Relaxed structures: In2Te3

In In2Te3, a fraction x of the Te atoms was replaced by S. Every composition used one cell of 5 atoms with 3 of these sites, and the atoms and the lattice relaxed.

In2Te2S (Cm), relaxed in PBE (ABINIT):
{"group": "Cm", "cell": {"a": 14.308, "b": 4.259, "c": 6.19, "beta": 113.29}, "sites": [["In", "2a", 0.1598, 0, 0.9003], ["In", "2a", 0.3311, 0.5, 0.5997], ["S", "2a", 0.1655, 0.5, 0.6615], ["Te", "2a", 0.3475, 0, 0.3096], ["Te", "2a", 0.4961, 0.5, 0.0287]]}

In2S3 (Imm2), relaxed in PBE (ABINIT):
{"group": "Imm2", "cell": {"a": 4.005, "b": 12.19, "c": 5.739}, "sites": [["In", "4d", 0, 0.158, 0.2419], ["S", "2a", 0, 0, 0.9876], ["S", "4d", 0, 0.3364, 0.0144]]}
